Relaxed structures: SbVS4

In SbVS4, one V atom in 4 was replaced by Ti or Mo. All runs used one cell of 24 atoms, in which the atoms and the lattice relaxed.

Ti substituting for V in SbVS4 (P-6m2), 1 in 4, spin-polarized, relaxed in PBE+D3(BJ) (VASP):
{"group": "P-6m2", "cell": {"a": 6.755, "c": 11.76}, "sites": [["S", "2g", 0, 0, 0.1484], ["S", "2h", "1/3", "2/3", 0.3802], ["S", "6n", 0.0009, 0.5005, 0.1482], ["S", "6n", 0.3409, 0.1705, 0.3778], ["Sb", "1c", "1/3", "2/3", 0], ["Sb", "3j", 0.3331, 0.1666, 0], ["Ti", "1b", 0, 0, 0.5], ["V", "3k", 0.5014, 0.0027, 0.5]]}

Mo substituting for V in SbVS4 (P-6m2), 1 in 4, spin-polarized, relaxed in PBE+D3(BJ) (VASP):
{"group": "P-6m2", "cell": {"a": 6.688, "c": 11.802}, "sites": [["Mo", "1b", 0, 0, 0.5], ["S", "2g", 0, 0, 0.1481], ["S", "2h", "1/3", "2/3", 0.3804], ["S", "6n", 0.0005, 0.5003, 0.1484], ["S", "6n", 0.3389, 0.1694, 0.3786], ["Sb", "1c", "1/3", "2/3", 0], ["Sb", "3j", 0.3335, 0.1668, 0], ["V", "3k", 0.0011, 0.5006, 0.5]]}
